Relaxed structures: MgIn5

One point defect at a time was put into MgIn5: Mg-on-In antisite (next to 10 In and 2 Mg); B interstitial. The perfect cell has 36 atoms. Its lattice was held, and the atoms relaxed.

MgIn5 (P-62m), relaxed in PBE:
{"group": "P-62m", "cell": {"a": 5.828, "c": 5.401}, "sites": [["In", "2d", "1/3", "2/3", 0.5], ["In", "3f", 0, 0.6713, 0], ["Mg", "1b", 0, 0, 0.5]]}

A neutral Mg-on-In antisite (next to 10 In and 2 Mg) in MgIn5 (P-62m), 36-atom cell, relaxed in PBE:
{"group": "Amm2", "cell": {"a": 10.802, "b": 10.095, "c": 17.485}, "sites": [["In", "2a", 0, 0, 0.1147], ["In", "2a", 0, 0, 0.4519], ["In", "2b", 0.5, 0, 0.1042], ["In", "2b", 0.5, 0, 0.4386], ["In", "2b", 0.5, 0, 0.7708], ["In", "4d", 0, 0.1623, 0.6235], ["In", "4d", 0, 0.164, 0.2855], ["In", "4d", 0, 0.1644, 0.9519], ["In", "4e", 0.5, 0.1644, 0.2749], ["In", "4e", 0.5, 0.1646, 0.6072], ["In", "4e", 0.5, 0.1649, 0.94], ["In", "8f", 0.2462, 0.1651, 0.8306], ["In", "8f", 0.2495, 0.1674, 0.4987], ["In", "8f", 0.2508, 0.1655, 0.1647], ["Mg", "2a", 0, 0, 0.786], ["Mg", "4c", 0.25, 0, 0.3327], ["Mg", "4c", 0.2506, 0, 0.6651], ["Mg", "4c", 0.2507, 0, 0.9981]]}

A neutral B interstitial in MgIn5 (P-62m), 36-atom cell, relaxed in PBE:
37
Lattice="0 10.0947 0 -8.7423 -5.0474 0 0 0 10.802" pbc="T T T"
In -1.889 0.043 0.022
In -7.761 3.433 0.022
B -6.852 -1.773 1.351
Mg -5.858 -0.051 2.705
In -2.944 1.624 2.706
In -5.864 3.31 2.706
Mg -2.934 5.013 2.705
In -0.045 6.732 2.707
In -2.89 8.375 2.707
Mg -0.025 10.051 2.733
In -0.102 3.368 2.763
In -5.775 6.644 2.763
In -7.791 -3.399 5.383
In -4.869 -1.645 5.392
In -7.733 0.008 5.392
In -1.909 0.002 5.411
In -4.873 1.655 5.397
In -7.786 3.395 5.411
In -1.974 3.381 5.443
In -4.828 5.028 5.443
In -1.978 6.668 5.41
Mg -8.713 -4.997 8.081
In -5.796 -3.334 8.094
In -8.732 -1.639 8.094
In -2.873 -1.636 8.078
Mg -5.813 0.027 8.104
In -8.723 1.741 8.078
In -2.924 1.69 8.107
In -5.817 3.36 8.107
Mg -2.893 5.084 8.108
In -7.8 -3.416 10.694
In -4.814 -1.625 10.751
In -7.742 0.066 10.751
In -4.855 1.685 10.796
In -1.977 3.408 10.792
In -4.802 5.039 10.792
In -1.958 6.703 10.795
